Relaxed structures: Ta5WCN5

One point defect at a time was put into Ta5WCN5: N vacancy (site 1 of 5); Ta vacancy (site 5 of 5). The perfect cell has 24 atoms. Its lattice was held, and the atoms relaxed.

Ta5WCN5 (Pm), relaxed in r2SCAN:
{"group": "Pm", "cell": {"a": 5.225, "b": 2.897, "c": 9.011, "beta": 90.46}, "sites": [["C", "1a", 0.3025, 0, 0.3007], ["N", "1a", 0.3025, 0, 0.6976], ["N", "1a", 0.3871, 0, 0.9967], ["N", "1a", 0.8077, 0, 0.1901], ["N", "1a", 0.8077, 0, 0.8098], ["N", "1a", 0.8898, 0, 0.5023], ["Ta", "1a", 0.4992, 0, 0.5014], ["Ta", "1b", 0.0016, 0.5, 0.3334], ["Ta", "1b", 0.4979, 0.5, 0.1666], ["Ta", "1b", 0.5004, 0.5, 0.8323], ["Ta", "1b", 0.9995, 0.5, 0.6669], ["W", "1a", 0.004, 0, 0.0021]]}

Ta5WCN5 (Pm), relaxed in PBEsol:
{"group": "Pm", "cell": {"a": 5.202, "b": 2.886, "c": 8.966, "beta": 90.53}, "sites": [["C", "1a", 0.3013, 0, 0.2998], ["N", "1a", 0.3024, 0, 0.6978], ["N", "1a", 0.3882, 0, 0.9966], ["N", "1a", 0.8065, 0, 0.1909], ["N", "1a", 0.8078, 0, 0.8096], ["N", "1a", 0.8908, 0, 0.5023], ["Ta", "1a", 0.4993, 0, 0.5011], ["Ta", "1b", 0, 0.5, 0.6674], ["Ta", "1b", 0.0008, 0.5, 0.3334], ["Ta", "1b", 0.4977, 0.5, 0.166], ["Ta", "1b", 0.5007, 0.5, 0.8323], ["W", "1a", 0.0044, 0, 0.0027]]}

A neutral N vacancy (site 1 of 5) in Ta5WCN5 (Pm), 24-atom cell, relaxed in r2SCAN:
23
Lattice="0 -5.795 0 5.2247 -2.8975 0.0208 0.0362 2.8975 9.0113" pbc="T T T"
W 5.218 -5.795 0.124
W 5.166 -2.897 0.098
Ta 2.645 -4.334 1.499
Ta 2.645 -1.461 1.499
N 1.063 -2.897 1.777
C 3.763 -2.897 2.628
C 3.676 -5.795 2.676
Ta 0.034 -4.327 3.014
Ta 0.034 -1.468 3.014
Ta 2.619 -5.795 4.47
Ta 2.65 -2.897 4.48
N 0.577 0 4.534
N 0.605 -2.897 4.56
Ta 5.235 -4.348 6.054
Ta 5.235 -1.447 6.054
N 3.639 -2.897 6.276
N 3.643 0 6.269
N 1.001 0 7.326
N 0.998 -2.897 7.351
Ta 2.615 -4.348 7.503
Ta 2.615 -1.447 7.503
N 3.213 -2.897 9
N 3.225 0 8.953

A neutral N vacancy (site 1 of 5) in Ta5WCN5 (Pm), 24-atom cell, relaxed in PBEsol:
23
Lattice="0 -5.7726 0 5.2022 -2.8863 0.0242 0.0419 2.8863 8.9656" pbc="T T T"
W 5.195 -5.773 0.133
W 5.145 -2.886 0.128
Ta 2.635 -4.318 1.486
Ta 2.635 -1.454 1.486
N 1.067 -2.886 1.778
C 3.758 -2.886 2.6
C 3.671 -5.773 2.654
Ta 0.041 -4.31 2.999
Ta 0.041 -1.463 2.999
Ta 2.612 -5.773 4.446
Ta 2.644 -2.886 4.449
N 0.601 -2.886 4.539
N 0.574 0 4.511
Ta 5.213 -4.331 6.031
Ta 5.213 -1.441 6.031
N 3.625 -2.886 6.245
N 3.63 0 6.242
N 0.993 -2.886 7.32
N 0.999 0 7.289
Ta 2.604 -4.33 7.468
Ta 2.604 -1.442 7.468
N 3.216 0 8.908
N 3.202 -2.886 8.954

A neutral Ta vacancy (site 5 of 5) in Ta5WCN5 (Pm), 24-atom cell, relaxed in r2SCAN:
23
Lattice="0 -5.795 0 5.2247 -2.8975 0.0208 0.0362 2.8975 9.0113" pbc="T T T"
N 3.237 -5.72 0.017
W 5.192 -5.705 0.039
N 3.237 -2.973 0.017
W 5.192 -2.987 0.039
Ta 2.682 -1.449 1.414
Ta 2.668 -4.346 1.532
N 1.05 -5.818 1.702
N 1.05 -2.875 1.702
C 3.688 -5.811 2.735
C 3.688 -2.882 2.735
Ta 0.04 -4.346 2.994
Ta 0.04 -1.449 3.011
Ta 2.647 -2.872 4.533
Ta 2.647 -0.025 4.533
N 0.613 -2.905 4.55
N 0.613 0.007 4.55
Ta 5.105 -4.346 6.052
Ta 0.054 1.449 6.06
N 3.67 -2.808 6.25
N 3.67 -0.09 6.25
N 0.902 -2.81 7.305
N 0.902 -0.087 7.305
Ta 2.607 -1.449 7.506

A neutral Ta vacancy (site 5 of 5) in Ta5WCN5 (Pm), 24-atom cell, relaxed in PBEsol:
23
Lattice="0 -5.7726 0 5.2022 -2.8863 0.0242 0.0419 2.8863 8.9656" pbc="T T T"
W 5.168 -5.71 0.043
W 5.168 -2.949 0.043
Ta 2.665 -1.443 1.404
Ta 2.655 -4.329 1.522
N 1.048 -5.792 1.7
N 1.048 -2.867 1.7
C 3.674 -5.79 2.717
C 3.674 -2.869 2.717
Ta 0.042 -4.329 2.979
Ta 0.042 -1.443 2.994
N 0.606 -2.891 4.524
Ta 2.638 -2.868 4.515
N 0.606 0.005 4.524
Ta 2.638 -0.018 4.515
Ta 5.09 -4.329 6.031
Ta 0.065 1.443 6.031
N 3.659 -2.801 6.229
N 3.659 -0.085 6.229
N 0.918 -2.805 7.267
N 0.918 -0.081 7.267
Ta 2.603 -1.443 7.472
N 3.257 -2.817 8.977
N 3.257 -0.069 8.977
